Relaxed structures: Ge3Si4

The amount of P in Ge3Si4 was varied, by putting it in place of one Si atom (site 3 of 8) in cells of 42 and 14 atoms. In each cell the atoms and the lattice relaxed.

Ge3Si4 (R3m), relaxed in PBEsol:
{"group": "R3m", "cell": {"a": 3.911, "c": 67.0}, "sites": [["Ge", "3a", 0, 0, 0.0342], ["Ge", "3a", 0, 0, 0.1806], ["Ge", "3a", 0, 0, 0.4646], ["Ge", "3a", 0, 0, 0.5011], ["Ge", "3a", 0, 0, 0.7485], ["Ge", "3a", 0, 0, 0.7851], ["Si", "3a", 0, 0, 0.07], ["Si", "3a", 0, 0, 0.2164], ["Si", "3a", 0, 0, 0.3205], ["Si", "3a", 0, 0, 0.3555], ["Si", "3a", 0, 0, 0.6074], ["Si", "3a", 0, 0, 0.6425], ["Si", "3a", 0, 0, 0.8943], ["Si", "3a", 0, 0, 0.9294]]}

Ge3Si4 (R3m), relaxed in r2SCAN:
{"group": "R3m", "cell": {"a": 3.915, "c": 67.095}, "sites": [["Ge", "3a", 0, 0, 0.0343], ["Ge", "3a", 0, 0, 0.1804], ["Ge", "3a", 0, 0, 0.4645], ["Ge", "3a", 0, 0, 0.501], ["Ge", "3a", 0, 0, 0.7486], ["Ge", "3a", 0, 0, 0.7852], ["Si", "3a", 0, 0, 0.0701], ["Si", "3a", 0, 0, 0.2162], ["Si", "3a", 0, 0, 0.3206], ["Si", "3a", 0, 0, 0.3556], ["Si", "3a", 0, 0, 0.6074], ["Si", "3a", 0, 0, 0.6425], ["Si", "3a", 0, 0, 0.8942], ["Si", "3a", 0, 0, 0.9294]]}

P substituting for Si (site 3 of 8) in Ge3Si4 (R3m), 4.17% P, spin-polarized, relaxed in PBEsol:
42
Lattice="0.0023 -6.7766 0.0019 -5.8722 3.3903 -0.0039 1.9461 -1.1236 -22.2044" pbc="T T T"
Si -1.963 -3.378 -21.312
Si -3.926 0.003 -21.314
Si -0.015 0.009 -21.311
Si -3.924 -2.264 -20.569
Si 0.001 -2.246 -20.567
Si -1.98 1.143 -20.569
Si -3.924 -2.251 -18.216
Si -0.01 -2.253 -18.215
Si -1.966 1.135 -18.216
Si -0.007 -4.511 -17.514
Si -1.967 -1.125 -17.516
Si -3.925 2.266 -17.482
Si -0.005 -4.509 -15.188
Si -1.968 -1.127 -15.19
P -3.923 2.265 -15.157
Si -1.962 -3.385 -14.454
Si -3.92 0.005 -14.456
Si -0.012 0.007 -14.458
Ge -1.975 -3.394 -12.065
Ge -3.918 0.021 -12.067
Ge 0.01 -0.006 -12.068
Ge -0.012 -2.261 -11.208
Ge -3.918 -2.246 -11.21
Ge -1.953 1.127 -11.21
Ge -0.007 -2.262 -8.761
Ge -3.915 -2.249 -8.763
Ge -1.955 1.129 -8.762
Ge 0 -4.517 -7.897
Ge -1.958 -1.127 -7.899
Ge -3.918 2.262 -7.919
Ge -3.919 2.262 -5.462
Ge -0.001 -4.517 -5.447
Ge -1.959 -1.127 -5.449
Si -1.96 -3.388 -4.658
Si -3.916 0.005 -4.66
Si -0.002 0.001 -4.652
Ge -1.959 -3.387 -2.261
Ge -3.916 0.003 -2.263
Ge -0.001 0 -2.251
Si -3.911 -2.254 -1.456
Si -0.001 -2.262 -1.454
Si -1.961 1.132 -1.456

P substituting for Si (site 3 of 8) in Ge3Si4 (R3m), 4.17% P, spin-polarized, relaxed in r2SCAN:
42
Lattice="0.0018 -6.7849 0.0014 -5.8785 3.394 -0.0027 1.9516 -1.1267 -22.2388" pbc="T T T"
Si -1.963 -3.385 -21.353
Si -3.927 0.002 -21.354
Si -0.011 0.006 -21.352
Si -3.926 -2.268 -20.601
Si 0.003 -2.251 -20.6
Si -1.978 1.142 -20.602
Si -3.925 -2.255 -18.244
Si -0.008 -2.258 -18.242
Si -1.964 1.134 -18.243
Si -0.004 -4.518 -17.533
Si -1.966 -1.128 -17.535
Si -3.926 2.267 -17.501
Si -0.004 -4.516 -15.203
Si -1.967 -1.13 -15.204
P -3.925 2.266 -15.17
Si -1.957 -3.387 -14.466
Si -3.922 -0.003 -14.467
Si -0.015 0.009 -14.469
Ge -1.975 -3.398 -12.074
Ge -3.922 0.018 -12.075
Ge 0.009 -0.005 -12.076
Ge -3.921 -2.251 -11.222
Ge -0.009 -2.263 -11.221
Ge -1.956 1.129 -11.222
Ge -3.919 -2.254 -8.774
Ge -0.006 -2.264 -8.773
Ge -1.957 1.13 -8.773
Ge 0 -4.523 -7.915
Ge -1.96 -1.129 -7.916
Ge -3.921 2.264 -7.931
Ge -0.001 -4.523 -5.463
Ge -1.96 -1.129 -5.464
Ge -3.922 2.264 -5.473
Si -1.961 -3.392 -4.672
Si -3.92 0.003 -4.674
Si -0.001 0.001 -4.668
Ge -1.96 -3.392 -2.272
Ge -3.92 0.002 -2.274
Ge -0.001 0 -2.264
Si -3.916 -2.258 -1.466
Si -0.001 -2.265 -1.465
Si -1.963 1.133 -1.466

P substituting for Si (site 3 of 8) in Ge3Si4 (R3m), 12.5% P, relaxed in PBEsol:
14
Lattice="-3.9292 0 0 1.9646 -3.4028 0 1.9646 1.1343 21.8816" pbc="T T T"
Si 0 -2.269 0.943
Si -1.965 -1.134 1.664
Si -1.965 -1.134 4.019
Si 0 0 4.684
P 0 0 6.955
Si 0 -2.269 7.528
Ge 0 -2.269 9.913
Ge -1.965 -1.134 10.758
Ge 1.965 -1.134 13.207
Ge 0 0 14.054
Ge 0 0 16.51
Si 0 -2.269 17.294
Ge 0 -2.269 19.693
Si 1.965 -1.134 20.478

P substituting for Si (site 3 of 8) in Ge3Si4 (R3m), 12.5% P, relaxed in r2SCAN:
14
Lattice="-3.9325 0 0 1.9662 -3.4056 0 1.9662 1.1352 21.9391" pbc="T T T"
Si 0 -2.27 0.935
Si -1.966 -1.135 1.663
Si -1.966 -1.135 4.023
Si 0 0 4.702
P 0 0 6.978
Si 0 -2.27 7.565
Ge 0 -2.27 9.952
Ge -1.966 -1.135 10.796
Ge 1.966 -1.135 13.246
Ge 0 0 14.091
Ge 0 0 16.548
Si 0 -2.27 17.333
Ge 0 -2.27 19.734
Si 1.966 -1.135 20.523
